Relaxed structures: Zn3Ge2

Hydrostatic pressure was applied to Zn3Ge2. The atoms and the lattice relaxed at each pressure.

Zn3Ge2 (P4/mbm), unstable to distortion according to a learned potential, relaxed in PBE (GPAW):
{"group": "P4/mbm", "cell": {"a": 6.75, "c": 4.004}, "sites": [["Ge", "4g", 0.1368, 0.3632, 0], ["Zn", "2a", 0, 0, 0], ["Zn", "4h", 0.173, 0.673, 0.5]]}

Zn3Ge2 (P4/mbm), at 4 GPa, relaxed in PBE (GPAW):
{"group": "P4/mbm", "cell": {"a": 6.684, "c": 3.838}, "sites": [["Ge", "4g", 0.1364, 0.3636, 0], ["Zn", "2a", 0, 0, 0], ["Zn", "4h", 0.172, 0.672, 0.5]]}

Zn3Ge2 (P4/mbm), at 8 GPa, relaxed in PBE (GPAW):
{"group": "P4/mbm", "cell": {"a": 6.595, "c": 3.764}, "sites": [["Ge", "4g", 0.1366, 0.3634, 0], ["Zn", "2a", 0, 0, 0], ["Zn", "4h", 0.1714, 0.6714, 0.5]]}

Zn3Ge2 (P4/mbm), at 12 GPa, relaxed in PBE (GPAW):
{"group": "P4/mbm", "cell": {"a": 6.519, "c": 3.707}, "sites": [["Ge", "4g", 0.1366, 0.3634, 0], ["Zn", "2a", 0, 0, 0], ["Zn", "4h", 0.1712, 0.6712, 0.5]]}

Zn3Ge2 (P4/mbm), at 16 GPa, relaxed in PBE (GPAW):
{"group": "P4/mbm", "cell": {"a": 6.452, "c": 3.658}, "sites": [["Ge", "4g", 0.1364, 0.3636, 0], ["Zn", "2a", 0, 0, 0], ["Zn", "4h", 0.1715, 0.6715, 0.5]]}
